Relaxed structures: HfZrCoSi2

In HfZrCoSi2, a fraction x of the Hf atoms was replaced by Ti. Every composition used one cell of 10 atoms with 2 of these sites, and the atoms and the lattice relaxed.

HfZrCoSi2 (I-4m2), spin-polarized, relaxed in r2SCAN (our DFT code):
{"group": "I-4m2", "cell": {"a": 3.857, "c": 11.203}, "sites": [["Co", "2d", 0, 0.5, 0.75], ["Hf", "2c", 0, 0.5, 0.25], ["Si", "4e", 0, 0, 0.3976], ["Zr", "2a", 0, 0, 0]]}

HfZrCoSi2 (I-4m2), spin-polarized, relaxed in N12 (VASP):
{"group": "I-4m2", "cell": {"a": 3.789, "c": 11.197}, "sites": [["Co", "2d", 0, 0.5, 0.75], ["Hf", "2c", 0, 0.5, 0.25], ["Si", "4e", 0, 0, 0.3985], ["Zr", "2a", 0, 0, 0]]}

HfZrCoSi2 (started in I-4m2), spin-polarized, relaxed in HSE06 (our DFT code):
{"group": "F222", "cell": {"a": 5.487, "b": 5.488, "c": 11.256}, "sites": [["Co", "4c", 0.25, 0.25, 0.25], ["Hf", "4d", 0.25, 0.25, 0.75], ["Si", "8g", 0, 0, 0.3983], ["Zr", "4a", 0, 0, 0]]}

HfTiZr2Co2Si4 (C222), spin-polarized, relaxed in PBEsol (our DFT code) (doubtful: it relaxed to a cell whose proportions differ from the given one's by over 8%):
{"group": "C222", "cell": {"a": 5.359, "b": 10.862, "c": 5.347}, "sites": [["Co", "2a", 0, 0, 0], ["Co", "2c", 0, 0.5, 0.5], ["Hf", "2b", 0, 0.5, 0], ["Si", "8l", 0.2414, 0.1444, 0.2604], ["Ti", "2d", 0, 0, 0.5], ["Zr", "4k", 0.25, 0.25, 0.7528]]}

HfTiZr2Co2Si4 (C222), spin-polarized, relaxed in N12 (VASP):
{"group": "C222", "cell": {"a": 5.334, "b": 10.889, "c": 5.328}, "sites": [["Co", "2a", 0, 0, 0], ["Co", "2c", 0, 0.5, 0.5], ["Hf", "2b", 0, 0.5, 0], ["Si", "8l", 0.2418, 0.1453, 0.2606], ["Ti", "2d", 0, 0, 0.5], ["Zr", "4k", 0.25, 0.25, 0.7525]]}

HfTiZr2Co2Si4 (C222), spin-polarized, relaxed in HSE06 (our DFT code):
{"group": "C222", "cell": {"a": 5.434, "b": 10.985, "c": 5.443}, "sites": [["Co", "2a", 0, 0, 0], ["Co", "2c", 0, 0.5, 0.5], ["Hf", "2d", 0, 0, 0.5], ["Si", "8l", 0.2422, 0.3546, 0.2405], ["Ti", "2b", 0, 0.5, 0], ["Zr", "4k", 0.25, 0.25, 0.7484]]}

TiZrCoSi2 (F222), spin-polarized, relaxed in r2SCAN (our DFT code):
{"group": "F222", "cell": {"a": 5.37, "b": 5.371, "c": 10.659}, "sites": [["Co", "4d", 0.25, 0.25, 0.75], ["Si", "8g", 0, 0, 0.3915], ["Ti", "4c", 0.25, 0.25, 0.25], ["Zr", "4a", 0, 0, 0]]}

TiZrCoSi2 (started in F222), spin-polarized, relaxed in PBEsol (our DFT code) (doubtful: it relaxed to a cell whose proportions differ from the given one's by over 8%):
{"group": "I-4m2", "cell": {"a": 3.758, "c": 10.59}, "sites": [["Co", "2d", 0, 0.5, 0.75], ["Si", "4e", 0, 0, 0.3913], ["Ti", "2c", 0, 0.5, 0.25], ["Zr", "2a", 0, 0, 0]]}

TiZrCoSi2 (F222), spin-polarized, relaxed in N12 (VASP):
{"group": "F222", "cell": {"a": 5.297, "b": 5.299, "c": 10.606}, "sites": [["Co", "4c", 0.25, 0.25, 0.25], ["Si", "8g", 0, 0, 0.3921], ["Ti", "4d", 0.25, 0.25, 0.75], ["Zr", "4a", 0, 0, 0]]}

TiZrCoSi2 (started in F222), spin-polarized, relaxed in HSE06 (our DFT code):
{"group": "I-4m2", "cell": {"a": 3.803, "c": 10.746}, "sites": [["Co", "2d", 0, 0.5, 0.75], ["Si", "4e", 0, 0, 0.3928], ["Ti", "2c", 0, 0.5, 0.25], ["Zr", "2a", 0, 0, 0]]}
